Pb2Ga2O5 (Immm)

Pb2Ga2O5 was built from Sr2B2O5 (Immm) by replacing B by Al, then replacing Sr by Pb, then replacing Al by Ga.

How was it computed?
We optimised the atoms and lattice with plane-wave r2SCAN in VASP, keeping the symmetry. We then ran G0W0@HSE06 (VASP) on the result. For comparison we relaxed it with PBEsol (VASP) and the machine-learned potential SevenNet-l3i5.

Computing times, on virtual CPUs of a shared Intel Xeon server
Method | k-points | One run
r2SCAN (VASP) | 8×8×8 | 5.1 min on 6 CPUs
PBEsol (VASP) | 8×8×8 | 2.5 min on 4 CPUs
HSE06 (VASP) | 8×8×8 | 1.8 h on 16 CPUs
G0W0@HSE06 (VASP) | 3×3×3 | 35 min on 16 CPUs
evGW0@PBEsol (VASP) | 3×3×3 | 19 min on 16 CPUs
SevenNet-l3i5 | n/a | under 1 s on 1 CPU
One run is the wall time to compute the 9-atom cell from scratch, at fixed geometry with those k-points, plus any analysis of its bands, orbitals and charges, which differs between methods. HSE06 (VASP) takes its exact exchange from every second k-point along each axis.

A machine-learned potential finds that this structure, once disturbed, distorts and gains at least 131 meV per atom. The G0W0@HSE06 k-mesh misses a band edge, which was reached by a step of 0.08 eV along the r2SCAN bands. Spin-orbit coupling is left out of the properties listed below, though the crystal holds Pb.

What does the calculation predict?
Method | Band gap (eV) | Formation energy (eV/atom) | Volume per atom (Å³) | Harmonic-mean electron mass (m_e)
r2SCAN | 2.14 | −1.369 | 21.54 | 0.885
G0W0@HSE06 | 3.73 | n/a | n/a | n/a
PBEsol | 1.75 | −1.275 | 21.33 | 0.845
SevenNet-l3i5 | n/a | −1.268 | 22.32 | n/a

In r2SCAN the gap is indirect; the valence edge is mainly O p and Pb s. The self-consistent evGW0@PBEsol in the program VASP gives a band gap of 3.51 eV.

What is known of its stability?
At 0 K, SevenNet-l3i5 finds it unstable, with imaginary vibration at the zone centre (down to 83i cm⁻¹).

Where are the atoms?
The crystal is orthorhombic, Immm (No. 71), with a = 4.014 Å, b = 6.109 Å, c = 15.808 Å. Its sites are Ga 4i (0, 0, 0.1109); O 2a (0, 0, 0), 8l (0, 0.231, 0.1799); Pb 4i (0, 0, 0.3080).